Relaxed structures: AuGaO2

In AuGaO2, every Ga atom was replaced by Al, In, La or Tl. Each began in the structure of AuGaO2, and the atoms and the lattice relaxed within its symmetry.

AuAlO2 (P63/mmc), relaxed in PBE (VASP):
{"group": "P6_3/mmc", "cell": {"a": 2.932, "c": 12.324}, "sites": [["Al", "2a", 0, 0, 0], ["Au", "2c", "1/3", "2/3", 0.25], ["O", "4f", "1/3", "2/3", 0.077]]}

AuInO2 (P63/mmc), relaxed in PBE (VASP):
{"group": "P6_3/mmc", "cell": {"a": 3.373, "c": 12.47}, "sites": [["Au", "2c", "1/3", "2/3", 0.25], ["In", "2a", 0, 0, 0], ["O", "4f", "1/3", "2/3", 0.0844]]}

AuLaO2 (P63/mmc), relaxed in PBE (VASP):
{"group": "P6_3/mmc", "cell": {"a": 3.895, "c": 11.975}, "sites": [["Au", "2c", "1/3", "2/3", 0.25], ["La", "2a", 0, 0, 0], ["O", "4f", "1/3", "2/3", 0.0815]]}

AuTlO2 (P63/mmc), relaxed in PBE (VASP):
{"group": "P6_3/mmc", "cell": {"a": 3.546, "c": 12.594}, "sites": [["Au", "2c", "1/3", "2/3", 0.25], ["O", "4f", "1/3", "2/3", 0.0888], ["Tl", "2a", 0, 0, 0]]}

AuAlO2 (P63/mmc), held on the lattice of AuGaO2, relaxed in PBE (VASP):
{"group": "P6_3/mmc", "cell": {"a": 3.052, "c": 12.439}, "sites": [["Al", "2a", 0, 0, 0], ["Au", "2c", "1/3", "2/3", 0.25], ["O", "4f", "1/3", "2/3", 0.0758]]}
